Relaxed structures: InGa3P3Sb

A uniaxial stress strained InGa3P3Sb along [100]. Positive strain is tensile. Indices refer to the conventional cell of the ordered crystal (Pmm2). The atoms and the rest of the lattice relaxed, so that the only stress is the imposed one.

InGa3P3Sb (Pmm2), relaxed in PBE (VASP):
{"group": "Pmm2", "cell": {"a": 4.061, "b": 8.249, "c": 5.767}, "sites": [["Ga", "1a", 0, 0, 0.9907], ["Ga", "2h", 0.5, 0.2216, 0.4887], ["In", "1b", 0, 0.5, 0.043], ["P", "1c", 0.5, 0, 0.7563], ["P", "2g", 0, 0.2249, 0.2572], ["Sb", "1d", 0.5, 0.5, 0.7182]]}

InGa3P3Sb (Pmm2), relaxed in optB88-vdW (SIESTA):
{"group": "Pmm2", "cell": {"a": 4.095, "b": 8.305, "c": 5.804}, "sites": [["Ga", "1a", 0, 0, 0.9907], ["Ga", "2h", 0.5, 0.222, 0.4893], ["In", "1b", 0, 0.5, 0.0409], ["P", "1c", 0.5, 0, 0.7568], ["P", "2g", 0, 0.2253, 0.2571], ["Sb", "1d", 0.5, 0.5, 0.7188]]}

InGa3P3Sb (Pmm2), -2.4% uniaxial strain along [100], relaxed in PBE (VASP):
{"group": "Pmm2", "cell": {"a": 3.964, "b": 8.262, "c": 5.822}, "sites": [["Ga", "1a", 0, 0, 0.9916], ["Ga", "2h", 0.5, 0.2216, 0.4902], ["In", "1b", 0, 0.5, 0.0462], ["P", "1c", 0.5, 0, 0.7546], ["P", "2g", 0, 0.2246, 0.2556], ["Sb", "1d", 0.5, 0.5, 0.7161]]}

InGa3P3Sb (Pmm2), -2.4% uniaxial strain along [100], relaxed in optB88-vdW (SIESTA):
{"group": "Pmm2", "cell": {"a": 3.997, "b": 8.316, "c": 5.863}, "sites": [["Ga", "1a", 0, 0, 0.9916], ["Ga", "2h", 0.5, 0.222, 0.4908], ["In", "1b", 0, 0.5, 0.044], ["P", "1c", 0.5, 0, 0.7551], ["P", "2g", 0, 0.225, 0.2555], ["Sb", "1d", 0.5, 0.5, 0.7167]]}

InGa3P3Sb (Pmm2), -1.2% uniaxial strain along [100], relaxed in PBE (VASP):
{"group": "Pmm2", "cell": {"a": 4.013, "b": 8.253, "c": 5.794}, "sites": [["Ga", "1a", 0, 0, 0.9911], ["Ga", "2h", 0.5, 0.2216, 0.4894], ["In", "1b", 0, 0.5, 0.0444], ["P", "1c", 0.5, 0, 0.7555], ["P", "2g", 0, 0.2248, 0.2564], ["Sb", "1d", 0.5, 0.5, 0.7173]]}

InGa3P3Sb (Pmm2), -1.2% uniaxial strain along [100], relaxed in optB88-vdW (SIESTA):
{"group": "Pmm2", "cell": {"a": 4.046, "b": 8.308, "c": 5.833}, "sites": [["Ga", "1a", 0, 0, 0.9911], ["Ga", "2h", 0.5, 0.2221, 0.49], ["In", "1b", 0, 0.5, 0.0423], ["P", "1c", 0.5, 0, 0.756], ["P", "2g", 0, 0.2251, 0.2563], ["Sb", "1d", 0.5, 0.5, 0.7179]]}

InGa3P3Sb (Pmm2), +1.2% uniaxial strain along [100], relaxed in PBE (VASP):
{"group": "Pmm2", "cell": {"a": 4.11, "b": 8.247, "c": 5.738}, "sites": [["Ga", "1a", 0, 0, 0.9904], ["Ga", "2h", 0.5, 0.2215, 0.488], ["In", "1b", 0, 0.5, 0.0417], ["P", "1c", 0.5, 0, 0.7571], ["P", "2g", 0, 0.2251, 0.258], ["Sb", "1d", 0.5, 0.5, 0.719]]}

InGa3P3Sb (Pmm2), +1.2% uniaxial strain along [100], relaxed in optB88-vdW (SIESTA):
{"group": "Pmm2", "cell": {"a": 4.144, "b": 8.304, "c": 5.774}, "sites": [["Ga", "1a", 0, 0, 0.9902], ["Ga", "2h", 0.5, 0.2219, 0.4887], ["In", "1b", 0, 0.5, 0.0396], ["P", "1c", 0.5, 0, 0.7576], ["P", "2g", 0, 0.2254, 0.2578], ["Sb", "1d", 0.5, 0.5, 0.7196]]}

InGa3P3Sb (Pmm2), +2.4% uniaxial strain along [100], relaxed in PBE (VASP):
{"group": "Pmm2", "cell": {"a": 4.159, "b": 8.246, "c": 5.709}, "sites": [["Ga", "1a", 0, 0, 0.9901], ["Ga", "2h", 0.5, 0.2214, 0.4873], ["In", "1b", 0, 0.5, 0.0404], ["P", "1c", 0.5, 0, 0.7578], ["P", "2g", 0, 0.2252, 0.2587], ["Sb", "1d", 0.5, 0.5, 0.7198]]}

InGa3P3Sb (Pmm2), +2.4% uniaxial strain along [100], relaxed in optB88-vdW (SIESTA):
{"group": "Pmm2", "cell": {"a": 4.193, "b": 8.302, "c": 5.744}, "sites": [["Ga", "1a", 0, 0, 0.9898], ["Ga", "2h", 0.5, 0.2219, 0.488], ["In", "1b", 0, 0.5, 0.0384], ["P", "1c", 0.5, 0, 0.7584], ["P", "2g", 0, 0.2255, 0.2585], ["Sb", "1d", 0.5, 0.5, 0.7204]]}

InGa3P3Sb (Pmm2), +2.4% uniaxial strain along [100], other dimensions held, relaxed in PBE (VASP):
{"group": "Pmm2", "cell": {"a": 4.159, "b": 8.249, "c": 5.767}, "sites": [["Ga", "1a", 0, 0, 0.9904], ["Ga", "2h", 0.5, 0.2215, 0.4875], ["In", "1b", 0, 0.5, 0.0399], ["P", "1c", 0.5, 0, 0.7573], ["P", "2g", 0, 0.2252, 0.2586], ["Sb", "1d", 0.5, 0.5, 0.7204]]}

InGa3P3Sb (Pmm2), +2.4% uniaxial strain along [100], other dimensions held, relaxed in optB88-vdW (SIESTA):
{"group": "Pmm2", "cell": {"a": 4.193, "b": 8.305, "c": 5.804}, "sites": [["Ga", "1a", 0, 0, 0.9903], ["Ga", "2h", 0.5, 0.2219, 0.4881], ["In", "1b", 0, 0.5, 0.0378], ["P", "1c", 0.5, 0, 0.758], ["P", "2g", 0, 0.2256, 0.2585], ["Sb", "1d", 0.5, 0.5, 0.7208]]}
